Relaxed structures: TaSiTe

One point defect at a time was put into TaSiTe: Si vacancy; Si-on-Te antisite; Si-on-Ta antisite. The perfect cell has 24 atoms. Its lattice was held, and the atoms relaxed.

TaSiTe (P4/nmm), relaxed in r2SCAN+rVV10:
{"group": "P4/nmm", "origin": 2, "cell": {"a": 3.518, "c": 10.159}, "sites": [["Si", "2a", 0.25, 0.75, 0], ["Ta", "2c", 0.25, 0.25, 0.1921], ["Te", "2c", 0.25, 0.25, 0.6649]]}

A neutral Si vacancy in TaSiTe (P4/nmm), 24-atom cell, relaxed in r2SCAN+rVV10:
{"group": "I-4m2", "cell": {"a": 7.037, "c": 20.317}, "sites": [["Si", "2b", 0, 0, 0.5], ["Si", "4f", 0, 0.5, 0.0015], ["Si", "8g", 0.2448, 0.2448, 0], ["Ta", "8i", 0, 0.2459, 0.404], ["Ta", "8i", 0, 0.2604, 0.9041], ["Te", "8i", 0, 0.2445, 0.163], ["Te", "8i", 0, 0.2508, 0.6695]]}

A neutral Si vacancy in TaSiTe (P4/nmm), 24-atom cell, relaxed in rVV10:
{"group": "I-4m2", "cell": {"a": 7.112, "c": 20.576}, "sites": [["Si", "2b", 0, 0, 0.5], ["Si", "4f", 0, 0.5, 0.0016], ["Si", "8g", 0.2446, 0.2446, 0], ["Ta", "8i", 0, 0.2456, 0.4042], ["Ta", "8i", 0, 0.2607, 0.9042], ["Te", "8i", 0, 0.2447, 0.1642], ["Te", "8i", 0, 0.2501, 0.6706]]}

A neutral Si-on-Te antisite in TaSiTe (P4/nmm), 24-atom cell, relaxed in r2SCAN+rVV10:
{"group": "I4mm", "cell": {"a": 7.037, "c": 20.317}, "sites": [["Si", "2a", 0, 0, 0.362], ["Si", "8d", 0, 0.2503, 0.4991], ["Si", "8d", 0, 0.2504, 0.9987], ["Ta", "2a", 0, 0, 0.0944], ["Ta", "2a", 0, 0, 0.5951], ["Ta", "4b", 0, 0.5, 0.0953], ["Ta", "8c", 0.2478, 0.2478, 0.4024], ["Te", "2a", 0, 0, 0.8302], ["Te", "4b", 0, 0.5, 0.3301], ["Te", "8c", 0.2499, 0.2499, 0.6667]]}

A neutral Si-on-Te antisite in TaSiTe (P4/nmm), 24-atom cell, relaxed in rVV10:
{"group": "I4mm", "cell": {"a": 7.112, "c": 20.576}, "sites": [["Si", "2a", 0, 0, 0.3612], ["Si", "8d", 0, 0.2503, 0.4992], ["Si", "8d", 0, 0.2505, 0.9986], ["Ta", "2a", 0, 0, 0.094], ["Ta", "2a", 0, 0, 0.595], ["Ta", "4b", 0, 0.5, 0.095], ["Ta", "8c", 0.2472, 0.2472, 0.4026], ["Te", "2a", 0, 0, 0.8296], ["Te", "4b", 0, 0.5, 0.329], ["Te", "8c", 0.25, 0.25, 0.6677]]}

A neutral Si-on-Ta antisite in TaSiTe (P4/nmm), 24-atom cell, relaxed in r2SCAN+rVV10:
{"group": "I4mm", "cell": {"a": 7.037, "c": 20.317}, "sites": [["Si", "2a", 0, 0, 0.0874], ["Si", "8d", 0, 0.2492, 0.5004], ["Si", "8d", 0, 0.255, 0.9999], ["Ta", "2a", 0, 0, 0.6003], ["Ta", "4b", 0, 0.5, 0.0964], ["Ta", "8c", 0.2475, 0.2475, 0.4045], ["Te", "2a", 0, 0, 0.3309], ["Te", "2a", 0, 0, 0.8343], ["Te", "4b", 0, 0.5, 0.3321], ["Te", "8c", 0.2432, 0.2432, 0.6677]]}

A neutral Si-on-Ta antisite in TaSiTe (P4/nmm), 24-atom cell, relaxed in rVV10:
{"group": "I4mm", "cell": {"a": 7.112, "c": 20.576}, "sites": [["Si", "2a", 0, 0, 0.0869], ["Si", "8d", 0, 0.249, 0.5004], ["Si", "8d", 0, 0.2551, 0.9997], ["Ta", "2a", 0, 0, 0.6004], ["Ta", "4b", 0, 0.5, 0.0961], ["Ta", "8c", 0.2476, 0.2476, 0.4046], ["Te", "2a", 0, 0, 0.33], ["Te", "2a", 0, 0, 0.8334], ["Te", "4b", 0, 0.5, 0.3313], ["Te", "8c", 0.2428, 0.2428, 0.6689]]}
